Relaxed structures: Mg5Sc3

Films of Mg5Sc3 with (100) faces were cut to different thicknesses. Each has the bulk's composition, and bare surfaces. Indices refer to the conventional cell of the ordered crystal (I4/mmm). On the cubic axes of the simpler crystal in which Mg and Sc aren't told apart, (100) is of the type {110}. The in-plane lattice was held at the bulk's, and all atoms relaxed.

The (100) surface of Mg5Sc3 (I4/mmm), 5.0 Å film, relaxed in r2SCAN (VASP):
16
Lattice="14.3121 0 0 0 5.0592 0 0 0 15.5105" pbc="T T F"
Mg 1.83 0 6.094
Mg 12.482 0 6.094
Mg 5.463 0 6.232
Mg 8.849 0 6.232
Mg 0 2.53 6.584
Sc 3.561 2.53 6.885
Sc 10.751 2.53 6.885
Sc 7.156 2.53 7.085
Sc 0 0 8.425
Sc 3.595 0 8.625
Sc 10.717 0 8.625
Mg 7.156 0 8.927
Mg 1.693 2.53 9.278
Mg 12.619 2.53 9.278
Mg 5.326 2.53 9.417
Mg 8.986 2.53 9.417

The (100) surface of Mg5Sc3 (I4/mmm), 5.0 Å film, relaxed in PBEsol (VASP):
16
Lattice="14.2223 0 0 0 5.0212 0 0 0 15.5105" pbc="T T F"
Mg 1.854 0 6.078
Mg 12.368 0 6.078
Mg 5.431 0 6.243
Mg 8.792 0 6.243
Mg 0 2.511 6.559
Sc 3.549 2.511 6.907
Sc 10.674 2.511 6.907
Sc 7.111 2.511 7.139
Sc 0 0 8.372
Sc 3.562 0 8.603
Sc 10.66 0 8.603
Mg 7.111 0 8.951
Mg 1.68 2.511 9.268
Mg 12.542 2.511 9.268
Mg 5.257 2.511 9.433
Mg 8.965 2.511 9.433

The (100) surface of Mg5Sc3 (I4/mmm), 7.5 Å film, relaxed in r2SCAN (VASP):
24
Lattice="14.3121 0 0 0 5.0592 0 0 0 18.021" pbc="T T F"
Mg 5.406 0 6.378
Mg 8.907 0 6.378
Mg 1.761 0 6.499
Mg 12.551 0 6.499
Sc 7.156 2.53 6.49
Mg 0 2.53 6.595
Sc 3.616 2.53 6.626
Sc 10.696 2.53 6.626
Sc 0 0 9.011
Sc 3.684 0 9.011
Mg 7.156 0 9.011
Sc 10.628 0 9.011
Mg 1.744 2.53 9.011
Mg 5.473 2.53 9.011
Mg 8.84 2.53 9.011
Mg 12.569 2.53 9.011
Mg 0 2.53 11.426
Sc 3.616 2.53 11.396
Sc 10.696 2.53 11.396
Mg 1.761 0 11.522
Mg 12.551 0 11.522
Sc 7.156 2.53 11.531
Mg 5.406 0 11.643
Mg 8.907 0 11.643

The (100) surface of Mg5Sc3 (I4/mmm), 7.5 Å film, relaxed in PBEsol (VASP):
24
Lattice="14.2223 0 0 0 5.0212 0 0 0 18.021" pbc="T T F"
Mg 5.37 0 6.372
Mg 8.852 0 6.372
Mg 1.776 0 6.523
Mg 12.446 0 6.523
Sc 7.111 2.511 6.525
Mg 0 2.511 6.606
Sc 3.612 2.511 6.661
Sc 10.61 2.511 6.661
Sc 0 0 9.011
Sc 3.68 0 9.011
Mg 7.111 0 9.011
Sc 10.542 0 9.011
Mg 1.751 2.511 9.011
Mg 5.44 2.511 9.011
Mg 8.782 2.511 9.011
Mg 12.471 2.511 9.011
Mg 0 2.511 11.415
Sc 3.612 2.511 11.36
Sc 10.61 2.511 11.36
Mg 1.776 0 11.499
Mg 12.446 0 11.499
Sc 7.111 2.511 11.496
Mg 5.37 0 11.649
Mg 8.852 0 11.649

The (100) surface of Mg5Sc3 (I4/mmm), 10.0 Å film, relaxed in r2SCAN (VASP):
32
Lattice="14.3121 0 0 0 5.0592 0 0 0 20.5315" pbc="T T F"
Mg 5.501 0 6.085
Mg 8.811 0 6.085
Mg 1.728 0 6.283
Mg 12.584 0 6.283
Sc 3.669 2.53 6.582
Sc 10.643 2.53 6.582
Mg 0 2.53 6.671
Sc 7.156 2.53 6.845
Sc 3.719 0 8.633
Sc 10.593 0 8.633
Sc 0 0 8.806
Mg 7.156 0 8.986
Mg 1.882 2.53 9.097
Mg 12.43 2.53 9.097
Mg 5.291 2.53 9.295
Mg 9.021 2.53 9.295
Mg 1.865 0 11.237
Mg 12.447 0 11.237
Mg 5.274 0 11.435
Mg 9.038 0 11.435
Mg 0 2.53 11.545
Sc 7.156 2.53 11.726
Sc 3.437 2.53 11.899
Sc 10.875 2.53 11.899
Sc 0 0 13.686
Sc 3.487 0 13.949
Mg 7.156 0 13.86
Sc 10.825 0 13.949
Mg 5.428 2.53 14.249
Mg 8.884 2.53 14.249
Mg 1.655 2.53 14.447
Mg 12.657 2.53 14.447

The (100) surface of Mg5Sc3 (I4/mmm), 10.0 Å film, relaxed in PBEsol (VASP):
32
Lattice="14.2223 0 0 0 5.0212 0 0 0 20.5315" pbc="T T F"
Mg 5.482 0 6.067
Mg 8.74 0 6.067
Mg 1.784 0 6.288
Mg 12.438 0 6.288
Mg 0 2.511 6.673
Sc 3.697 2.511 6.668
Sc 10.526 2.511 6.668
Sc 7.111 2.511 6.935
Sc 3.731 0 8.62
Sc 10.491 0 8.62
Sc 0 0 8.728
Mg 7.111 0 9
Mg 1.88 2.511 9.092
Mg 12.342 2.511 9.092
Mg 5.265 2.511 9.365
Mg 8.957 2.511 9.365
Mg 1.846 0 11.167
Mg 12.376 0 11.167
Mg 5.231 0 11.439
Mg 8.991 0 11.439
Mg 0 2.511 11.531
Sc 7.111 2.511 11.804
Sc 3.38 2.511 11.911
Sc 10.842 2.511 11.911
Sc 0 0 13.597
Sc 3.414 0 13.864
Mg 7.111 0 13.858
Sc 10.808 0 13.864
Mg 5.327 2.511 14.243
Mg 8.895 2.511 14.243
Mg 1.629 2.511 14.465
Mg 12.593 2.511 14.465

The (100) surface of Mg5Sc3 (I4/mmm), 12.6 Å film, relaxed in r2SCAN (VASP):
40
Lattice="14.3121 0 0 0 5.0592 0 0 0 23.0421" pbc="T T F"
Mg 5.419 0 6.262
Mg 8.893 0 6.262
Mg 1.721 0 6.434
Mg 12.591 0 6.434
Mg 0 2.53 6.612
Sc 3.603 2.53 6.58
Sc 7.156 2.53 6.593
Sc 10.709 2.53 6.58
Sc 3.668 0 8.847
Sc 10.645 0 8.847
Sc 0 0 8.986
Mg 7.156 0 8.958
Mg 1.771 2.53 9.029
Mg 12.541 2.53 9.029
Mg 5.407 2.53 9.058
Mg 8.905 2.53 9.058
Mg 1.825 0 11.521
Mg 5.351 0 11.521
Mg 8.961 0 11.521
Mg 12.487 0 11.521
Mg 0 2.53 11.521
Sc 3.55 2.53 11.521
Sc 7.156 2.53 11.521
Sc 10.762 2.53 11.521
Mg 1.771 2.53 14.013
Mg 5.407 2.53 13.984
Mg 8.905 2.53 13.984
Mg 12.541 2.53 14.013
Sc 0 0 14.056
Mg 7.156 0 14.084
Sc 3.668 0 14.195
Sc 10.645 0 14.195
Mg 0 2.53 16.43
Sc 7.156 2.53 16.449
Sc 3.603 2.53 16.462
Sc 10.709 2.53 16.462
Mg 1.721 0 16.608
Mg 12.591 0 16.608
Mg 5.419 0 16.781
Mg 8.893 0 16.781

The (100) surface of Mg5Sc3 (I4/mmm), 12.6 Å film, relaxed in PBEsol (VASP):
40
Lattice="14.2223 0 0 0 5.0212 0 0 0 23.0421" pbc="T T F"
Mg 5.386 0 6.259
Mg 8.836 0 6.259
Mg 1.737 0 6.445
Mg 12.485 0 6.445
Mg 0 2.511 6.64
Sc 3.595 2.511 6.644
Sc 10.628 2.511 6.644
Sc 7.111 2.511 6.663
Sc 3.654 0 8.845
Sc 10.569 0 8.845
Sc 0 0 8.966
Mg 7.111 0 8.965
Mg 1.77 2.511 9.052
Mg 5.367 2.511 9.095
Mg 8.855 2.511 9.095
Mg 12.452 2.511 9.052
Mg 1.813 0 11.521
Mg 5.305 0 11.521
Mg 8.917 0 11.521
Mg 12.409 0 11.521
Mg 0 2.511 11.521
Sc 3.53 2.511 11.521
Sc 7.111 2.511 11.521
Sc 10.692 2.511 11.521
Mg 5.367 2.511 13.947
Mg 8.855 2.511 13.947
Mg 1.77 2.511 13.99
Mg 12.452 2.511 13.99
Sc 0 0 14.076
Mg 7.111 0 14.077
Sc 3.654 0 14.197
Sc 10.569 0 14.197
Mg 0 2.511 16.402
Sc 3.595 2.511 16.398
Sc 7.111 2.511 16.379
Sc 10.628 2.511 16.398
Mg 1.737 0 16.597
Mg 12.485 0 16.597
Mg 5.386 0 16.783
Mg 8.836 0 16.783
